Relaxed structures: Y5Cu4Al

Films of Y5Cu4Al with (110) faces were cut to different thicknesses. Each has the bulk's composition, and bare surfaces. The in-plane lattice was held at the bulk's, and all atoms relaxed.

The (110) surface of Y5Cu4Al (P4/mmm), 4.9 Å film, relaxed in r2SCAN:
20
Lattice="17.6073 0 0 0 4.9208 0 0 0 15.4312" pbc="T T F"
Y 6.972 2.46 6.262
Y 10.636 2.46 6.262
Y 0 2.46 6.424
Y 3.538 2.46 6.482
Y 14.069 2.46 6.482
Al 8.804 0 6.72
Cu 1.714 0 6.896
Cu 5.381 0 6.914
Cu 12.227 0 6.914
Cu 15.893 0 6.896
Cu 1.714 2.46 8.535
Cu 5.381 2.46 8.517
Cu 12.227 2.46 8.517
Cu 15.893 2.46 8.535
Al 8.804 2.46 8.712
Y 3.538 0 8.949
Y 14.069 0 8.949
Y 0 0 9.007
Y 6.972 0 9.17
Y 10.636 0 9.17

The (110) surface of Y5Cu4Al (P4/mmm), 4.9 Å film, relaxed in PBEsol:
20
Lattice="17.4381 0 0 0 4.8613 0 0 0 15.4312" pbc="T T F"
Y 6.932 2.431 6.211
Y 10.506 2.431 6.211
Y 0 2.431 6.431
Y 3.553 2.431 6.491
Y 13.885 2.431 6.491
Al 8.719 0 6.756
Cu 1.722 0 6.929
Cu 5.41 0 6.933
Cu 12.028 0 6.933
Cu 15.717 0 6.929
Cu 1.722 2.431 8.503
Cu 5.41 2.431 8.499
Cu 12.028 2.431 8.499
Cu 15.717 2.431 8.503
Al 8.719 2.431 8.675
Y 3.553 0 8.94
Y 13.885 0 8.94
Y 0 0 9
Y 6.932 0 9.22
Y 10.506 0 9.22

The (110) surface of Y5Cu4Al (P4/mmm), 7.3 Å film, relaxed in r2SCAN:
30
Lattice="17.6073 0 0 0 4.9208 0 0 0 17.8624" pbc="T T F"
Y 6.931 2.46 6.414
Y 10.677 2.46 6.414
Al 8.804 0 6.456
Y 0 2.46 6.482
Y 3.467 2.46 6.507
Y 14.14 2.46 6.507
Cu 1.727 0 6.698
Cu 5.231 0 6.707
Cu 12.376 0 6.707
Cu 15.88 0 6.698
Y 0 0 8.931
Y 3.478 0 8.931
Y 6.886 0 8.931
Y 10.721 0 8.931
Y 14.129 0 8.931
Cu 1.689 2.46 8.931
Cu 5.221 2.46 8.931
Al 8.804 2.46 8.931
Cu 12.386 2.46 8.931
Cu 15.918 2.46 8.931
Cu 1.727 0 11.164
Cu 5.231 0 11.155
Cu 12.376 0 11.155
Cu 15.88 0 11.164
Al 8.804 0 11.406
Y 0 2.46 11.381
Y 3.467 2.46 11.356
Y 6.931 2.46 11.448
Y 10.677 2.46 11.448
Y 14.14 2.46 11.356

The (110) surface of Y5Cu4Al (P4/mmm), 7.3 Å film, relaxed in PBEsol:
30
Lattice="17.4381 0 0 0 4.8613 0 0 0 17.8624" pbc="T T F"
Al 8.719 0 6.499
Y 0 2.431 6.501
Y 3.43 2.431 6.521
Y 6.856 2.431 6.45
Y 10.582 2.431 6.45
Y 14.008 2.431 6.521
Cu 1.709 0 6.725
Cu 5.172 0 6.731
Cu 12.266 0 6.731
Cu 15.729 0 6.725
Y 0 0 8.931
Y 3.439 0 8.931
Y 6.813 0 8.931
Y 10.625 0 8.931
Y 13.999 0 8.931
Cu 1.684 2.431 8.931
Cu 5.15 2.431 8.931
Al 8.719 2.431 8.931
Cu 12.288 2.431 8.931
Cu 15.754 2.431 8.931
Cu 1.709 0 11.138
Cu 5.172 0 11.131
Cu 12.266 0 11.131
Cu 15.729 0 11.138
Y 3.43 2.431 11.341
Y 14.008 2.431 11.341
Al 8.719 0 11.363
Y 0 2.431 11.361
Y 6.856 2.431 11.412
Y 10.582 2.431 11.412

The (110) surface of Y5Cu4Al (P4/mmm), 9.7 Å film, relaxed in r2SCAN:
40
Lattice="17.6073 0 0 0 4.9208 0 0 0 20.2935" pbc="T T F"
Y 0 2.46 6.422
Y 6.917 2.46 6.35
Y 10.691 2.46 6.35
Al 8.804 0 6.49
Y 3.466 2.46 6.453
Y 14.141 2.46 6.453
Cu 1.729 0 6.773
Cu 5.234 0 6.752
Cu 12.373 0 6.752
Cu 15.878 0 6.773
Cu 1.679 2.46 8.69
Cu 5.261 2.46 8.666
Cu 12.346 2.46 8.666
Cu 15.929 2.46 8.69
Al 8.804 2.46 8.807
Y 0 0 8.983
Y 3.491 0 8.968
Y 6.91 0 8.988
Y 10.697 0 8.988
Y 14.116 0 8.968
Y 0 2.46 11.31
Y 3.491 2.46 11.325
Y 6.91 2.46 11.306
Y 10.697 2.46 11.306
Y 14.116 2.46 11.325
Al 8.804 0 11.487
Cu 1.679 0 11.604
Cu 5.261 0 11.627
Cu 12.346 0 11.627
Cu 15.929 0 11.604
Cu 1.729 2.46 13.52
Cu 5.234 2.46 13.542
Cu 12.373 2.46 13.542
Cu 15.878 2.46 13.52
Y 3.466 0 13.84
Y 14.141 0 13.84
Al 8.804 2.46 13.804
Y 0 0 13.872
Y 6.917 0 13.944
Y 10.691 0 13.944

The (110) surface of Y5Cu4Al (P4/mmm), 9.7 Å film, relaxed in PBEsol:
40
Lattice="17.4381 0 0 0 4.8613 0 0 0 20.2935" pbc="T T F"
Y 0 2.431 6.449
Y 6.841 2.431 6.395
Y 10.597 2.431 6.395
Y 3.425 2.431 6.479
Y 14.013 2.431 6.479
Al 8.719 0 6.563
Cu 1.708 0 6.808
Cu 5.177 0 6.798
Cu 12.261 0 6.798
Cu 15.73 0 6.808
Cu 1.668 2.431 8.701
Cu 5.193 2.431 8.679
Cu 12.245 2.431 8.679
Cu 15.77 2.431 8.701
Al 8.719 2.431 8.808
Y 0 0 9.003
Y 3.447 0 8.985
Y 6.837 0 9.011
Y 10.601 0 9.011
Y 13.991 0 8.985
Y 0 2.431 11.291
Y 3.447 2.431 11.309
Y 6.837 2.431 11.283
Y 10.601 2.431 11.283
Y 13.991 2.431 11.309
Al 8.719 0 11.486
Cu 1.668 0 11.593
Cu 5.193 0 11.615
Cu 12.245 0 11.615
Cu 15.77 0 11.593
Cu 1.708 2.431 13.485
Cu 5.177 2.431 13.495
Cu 12.261 2.431 13.495
Cu 15.73 2.431 13.485
Al 8.719 2.431 13.73
Y 0 0 13.845
Y 3.425 0 13.815
Y 14.013 0 13.815
Y 6.841 0 13.899
Y 10.597 0 13.899
